Relaxed structures: Ni3C

Superlattices of Ni3C and Cu3C were built with (0001) interfaces. Each has n planes of Ni and then n of Cu, and n was varied. Each stands free: its atoms and lattice relaxed, so the two kinds of layer share one in-plane lattice. The two pure crystals are given unstrained, in the same structure.

Cu3Ni3C2 (R32), 1 + 1 superlattice, relaxed in PBEsol (VASP):
{"group": "R32", "cell": {"a": 4.639, "c": 12.966}, "sites": [["C", "6c", 0, 0, 0.2592], ["Cu", "9e", 0, 0.3319, 0.5], ["Ni", "9d", 0, 0.6735, 0]]}

Cu3Ni3C2 (R-3), 2 + 2 superlattice, relaxed in PBEsol (VASP):
{"group": "R-3", "cell": {"a": 4.639, "c": 26.009}, "sites": [["C", "3a", 0, 0, 0], ["C", "3b", 0, 0, 0.5], ["C", "6c", 0, 0, 0.2582], ["Cu", "18f", 0.0008, 0.3323, 0.8774], ["Ni", "18f", 0.0047, 0.6613, 0.2929]]}

Cu3C (R-3c), relaxed in PBEsol (VASP):
{"group": "R-3c", "cell": {"a": 4.585, "c": 14.406}, "sites": [["C", "6b", 0, 0, 0], ["Cu", "18e", 0, 0.3379, 0.25]]}
